Crystal record: Ba4VTaO8 (C2/m)

The starting structure is that of Sr4RuMnO8 (P4/mmm), with Mn replaced by V, Ru replaced by Ta, and Sr replaced by Ba.

VASP relaxed the atoms and the lattice in PBE+U, with PBE PAW potentials (O, V_pv, Ba_sv_GW, Ta_pv), a 520 eV cutoff, Gaussian smearing of 0.05 eV, U = 3.25 eV on V d and 6×6×2 k-points along the computed cell's own vectors. r2SCAN was run once at that geometry, with no U, from the same starting spins. The spins are collinear and spin–orbit coupling is left out, so no moment has an orbital part. An atom's moment is the part within a sphere round it, so the atoms' moments needn't add up to the cell's. In a test, such moments on V to Ni lay typically 0.2 to 0.4 μB from measured ordered moments. In a test, a search of spin orders like the one below ended with antiparallel spins for three in four known antiferromagnets, and with parallel ones for seven in eight ferromagnets.

Computing times, on virtual CPUs of a shared Intel Xeon server
Method | k-points | Work | Runs | Total CPU time
PBE+U (VASP) | 6×6×2 | 1 cell of 14 atoms, relaxed | 19 | 20 h
r2SCAN (VASP) | 6×6×2 | 1 cell of 14 atoms, fixed geometry | 1 | 2.1 h
A total includes any relaxation, mostly from another method's geometry, and further runs for band edges, spin states, other properties or references, whose cells and meshes can differ.

The relaxed crystal lies within 0.1 Å of the higher symmetry P4/mmm. In a test of crystals so near a higher symmetry, about one in twenty had stopped over 1 meV per atom short of its minimum. In a metal, r2SCAN tends to overstate moments. The PBE+U formation energy is against the pure elements, each relaxed by the same method but with no U on V. It includes the fitted corrections of Wang et al. (2021) that the Materials Project uses: −0.687 eV for each O and −1.700 eV for each V. In a test on known compounds, such values lay typically 0.05 eV per atom from measured enthalpies, and over 0.18 in one case of ten. It doesn't show whether the crystal is stable against other compounds.

Property | Method and value
Net spin moment of the 14-atom cell | PBE+U gives 1.77 μB, r2SCAN gives 1.73 μB
Formation energy | PBE+U gives −3.136 eV/atom
Volume | PBE+U gives 16.19 Å³ per atom

In PBE+U the state given has parallel spins, and no gap or one of under 0.1 eV. Its spins started with sizes of 3 μB on V. The crystal was first relaxed from a start with parallel spins, and two other patterns of signs were then tried at that geometry. The first state was taken further. The nearest other had antiparallel spins that cancel, and lay within 1 meV per atom of V of it, above or below. So small a difference leaves the true order open. While the symmetry was kept, the lowest of these states had partly filled d levels and no gap. So it was relaxed again with no symmetry, which lets the d orbitals fill otherwise. That lowered it by 18 meV per atom, and gave the structure and values here. The orders weren't compared again. Any distortions of under 0.02 Å were then averaged out. The crystal started in the space group P4/mmm and ended in C2/m. That change may belong to this one state at 0 K, and need not be seen in a sample.

The crystal is monoclinic (C2/m). Its 14-atom cell in JSON:
{"lattice_angstrom": [[4.0649, -0.0024, -0.0059], [-0.0024, 4.0649, 0.0059], [-0.0196, 0.0196, 13.7182]], "species": ["O", "O", "O", "O", "O", "O", "O", "O", "V", "Ba", "Ba", "Ba", "Ba", "Ta"], "fractional": [[0.5007, 0.9982, 0.4991], [0.0007, 0.4982, 0.9991], [0.5007, 0.9982, 0.9991], [0.0007, 0.4982, 0.4991], [0.4993, 0.4996, 0.354], [0.001, 0.9979, 0.838], [0.0004, 0.9985, 0.1602], [0.502, 0.4969, 0.6442], [0.0007, 0.9982, 0.9991], [0.4971, 0.5018, 0.1336], [0.0021, 0.9968, 0.6592], [0.9992, 0.9997, 0.339], [0.5043, 0.4946, 0.8646], [0.5007, 0.4982, 0.4991]]}

Spin moments in μB, in the same order of atoms:
PBE+U: 0.00 −0.02 −0.02 0.00 0.00 0.00 0.00 0.00 1.76 0.00 0.00 0.00 0.00 −0.07
r2SCAN: 0.00 −0.04 −0.04 0.00 0.00 0.00 0.00 0.00 1.71 0.00 0.00 0.00 0.00 −0.07